Relaxed structures: BaSr

The outermost plane of Ba on both faces of a (010) film of BaSr was replaced by K, Ca or La. The film has 8 atoms in its cell. They relaxed, at the in-plane lattice that an earlier step gave it.

A (010) film of BaSr, about 13 Å thick ({110} on the underlying cubic axes), relaxed in PBEsol (Quantum ESPRESSO):
8
Lattice="6.7437 0 0 0 4.7921 0 0 0 23.0855" pbc="T T F"
Ba 0 2.396 6.482
Sr 3.372 0 6.625
Ba 0 0 9.851
Sr 3.372 2.396 9.859
Sr 3.372 0 13.227
Ba 0 2.396 13.234
Sr 3.372 2.396 16.461
Ba 0 0 16.604

A (010) film of BaSr, about 13 Å thick ({110} on the underlying cubic axes), relaxed in PBE (CP2K):
8
Lattice="6.7437 0 0 0 4.7921 0 0 0 23.0855" pbc="T T F"
Ba 0 2.396 6.19
Sr 3.372 0 6.438
Ba 0 0 9.751
Sr 3.372 2.396 9.793
Sr 3.372 0 13.293
Ba 0 2.396 13.335
Sr 3.372 2.396 16.647
Ba 0 0 16.896

A (010) film of BaSr, about 13 Å thick ({110} on the underlying cubic axes), with K for the outermost Ba, relaxed in PBEsol (Quantum ESPRESSO):
8
Lattice="6.7437 0 0 0 4.7921 0 0 0 23.1211" pbc="T T F"
K 0 2.396 5.857
Sr 3.372 0 6.807
Ba 0 0 9.712
Sr 3.372 2.396 10.012
Sr 3.372 0 13.109
Ba 0 2.396 13.409
Sr 3.372 2.396 16.315
K 0 0 17.264

A (010) film of BaSr, about 13 Å thick ({110} on the underlying cubic axes), with Ca for the outermost Ba, relaxed in PBEsol (Quantum ESPRESSO):
8
Lattice="6.7437 0 0 0 4.7921 0 0 0 23.1211" pbc="T T F"
Sr 3.372 0 6.681
Ca 0 2.396 6.844
Ba 0 0 9.873
Sr 3.372 2.396 9.879
Sr 3.372 0 13.242
Ba 0 2.396 13.248
Ca 0 0 16.277
Sr 3.372 2.396 16.44

A (010) film of BaSr, about 13 Å thick ({110} on the underlying cubic axes), with Ca for the outermost Ba, relaxed in PBE (CP2K):
8
Lattice="6.7437 0 0 0 4.7921 0 0 0 23.1211" pbc="T T F"
Sr 3.372 0 6.458
Ca 0 2.396 6.611
Ba 0 0 9.761
Sr 3.372 2.396 9.802
Sr 3.372 0 13.32
Ba 0 2.396 13.361
Ca 0 0 16.51
Sr 3.372 2.396 16.663

A (010) film of BaSr, about 13 Å thick ({110} on the underlying cubic axes), with La for the outermost Ba, relaxed in PBEsol (Quantum ESPRESSO):
8
Lattice="6.7437 0 0 0 4.7921 0 0 0 23.1211" pbc="T T F"
Sr 3.372 0 6.547
La 0 2.396 7.07
Sr 3.372 2.396 9.749
Ba 0 0 9.936
Ba 0 2.396 13.185
Sr 3.372 0 13.373
La 0 0 16.051
Sr 3.372 2.396 16.574
